Computed properties of Hf2SSe3 (P21/m)

The starting structure is that of HfSe2 (P-3m1), with 1/4 of the Se replaced by S in one ordered arrangement.

Method
r2SCAN+D3(BJ): meta-GGA DFT (our DFT code), gave the structure
HSE06+D3(BJ): hybrid DFT (our DFT code), at the r2SCAN+D3(BJ) geometry
rVV10: plane-wave DFT (our DFT code), relaxed for itself

Computing times, on virtual CPUs of a shared AMD EPYC server
Method | k-points | One run
r2SCAN+D3(BJ) (our DFT code) | 4×7×2 | 88 s on 1 CPU
r2SCAN+D3(BJ) (VASP) | 4×7×2 | not given
rVV10 (our DFT code) | 4×7×2 | 55 s on 1 CPU
OFR2 (VASP) | 4×7×2 | not given
GLLB-SC (GPAW) | 4×7×2 | not given
TASK (VASP) | 4×7×2 | not given
HSE06+D3(BJ) (our DFT code) | 3×5×2 | 83 s on 2 CPUs
One run is the wall time to compute the 12-atom cell from scratch, at fixed geometry with those k-points, plus any analysis of its bands, orbitals and charges, which differs between methods. Semilocal runs correct the energies, forces and stresses of HSE06+D3(BJ) (our DFT code) for a coarse k-mesh, and a single run's time leaves them out.

The formation energy's elemental references include the S8 molecule. The HSE06+D3(BJ) k-mesh is coarse, which can put its gap about 0.05 eV off.

Structure
Monoclinic, P21/m (No. 11), with a = 6.157 Å, b = 3.723 Å, c = 12.875 Å, β = 90.3°
S 2e (0.778, 1/4, 0.2914)
Se 2e (0.261, 3/4, 0.2091), 2e (0.256, 1/4, 0.4607), 2e (0.252, 1/4, 0.9567)
Hf 2e (0.004, 1/4, 0.1267), 2e (0.001, 1/4, 0.6259)

Stability
At 0 K, rVV10 finds no imaginary vibration at the zone centre.

Properties
Band gap (eV): r2SCAN+D3(BJ) gives 0.91, HSE06+D3(BJ) gives 1.28, rVV10 gives 0.57
Formation energy (eV/atom): r2SCAN+D3(BJ) gives −1.636, rVV10 gives −1.381
Volume per atom (Å³): r2SCAN+D3(BJ) gives 24.59, rVV10 gives 25.09
Bulk modulus (GPa): rVV10 gives 36
Harmonic-mean hole mass (m_e): r2SCAN+D3(BJ) gives 0.29, HSE06+D3(BJ) gives 0.28, rVV10 gives 0.36
Shear modulus (GPa): rVV10 gives 23

In r2SCAN+D3(BJ) the gap is indirect; the valence edge is mainly Se p; the conduction edge is mainly Hf d.

Experiment
The measured band gap is 1.349 eV at 300 K (Lin et al., 2022; on samples of about this composition whose sites are disordered), while HSE06+D3(BJ) gives 1.28 eV.